Li4Ge2S5O (Cm)

Li4Ge2S5O was modelled from Cu2GeO3 (Imm2) by replacing Cu by Li, then replacing 83.3% of the O by S in an ordered pattern.

How was it computed?
r2SCAN: meta-GGA DFT (our DFT code), gave the structure
HSE06: hybrid DFT (our DFT code), relaxed for itself
PBEsol: plane-wave DFT (our DFT code), relaxed for itself

Computing times, on virtual CPUs of a shared Intel Xeon server
Method | k-points | One run
r2SCAN (our DFT code) | 5×5×5 | 3.1 min on 1 CPU
r2SCAN (VASP) | 5×5×5 | not given
PBEsol (our DFT code) | 5×5×5 | 1.7 min on 1 CPU
r2SCAN (our DFT code, second run) | 5×5×5 | 1.7 min on 1 CPU
HSE06 (our DFT code) | 5×5×5 | 2.2 min on 4 CPUs
PBEsol0 (our DFT code) | 3×3×3 | 3 min on 1 CPU
One run is the wall time to compute the 12-atom cell from scratch, at fixed geometry with those k-points, plus any analysis of its bands, orbitals and charges, which differs between methods. Semilocal runs correct the energies, forces and stresses of PBEsol0 (our DFT code) for a coarse k-mesh, and a single run's time leaves them out.

The formation energy's elemental references include the S8 molecule.

What does the calculation predict?
Property | Method and value
Band gap (eV) | r2SCAN gives 0.95, HSE06 gives 1.64, PBEsol gives 0.54
Formation energy (eV/atom) | r2SCAN gives −1.119, HSE06 gives −1.060, PBEsol gives −1.004
Volume per atom (Å³) | r2SCAN gives 18.10, HSE06 gives 18.11, PBEsol gives 17.78
Harmonic-mean electron mass (m_e) | r2SCAN gives 0.417, HSE06 gives 0.412, PBEsol gives 0.374

In r2SCAN the gap is indirect; the valence edge is mainly S p. The hybrid PBEsol0 in our DFT code disagrees on the band gap, giving 2.24 eV.

What is known of its stability?
Its r2SCAN energy of mixing from Li2GeO3 and Li2GeS3 in the Imm2 structure is +90 meV/atom.

Where are the atoms?
The crystal is monoclinic (Cm). Its primitive cell in fractional coordinates:
a, b, c = 6.414, 6.402, 6.594 Å; α, β, γ = 101.12°, 60.9°, 113.36°
S 0.6244 0.8818 0
S 0.9531 0.8829 0.3132
S 0.4501 0.3969 0.3203
S 0.2664 0.8829 0.6868
S 0.7705 0.3969 0.6797
O 0.1577 0.3402 0
Li 0.6697 0.0064 0.6573
Li 0.1533 0.4789 0.7226
Li 0.8759 0.4789 0.2774
Li 0.327 0.0064 0.3427
Ge 0.025 0.0129 0
Ge 0.4847 0.4771 0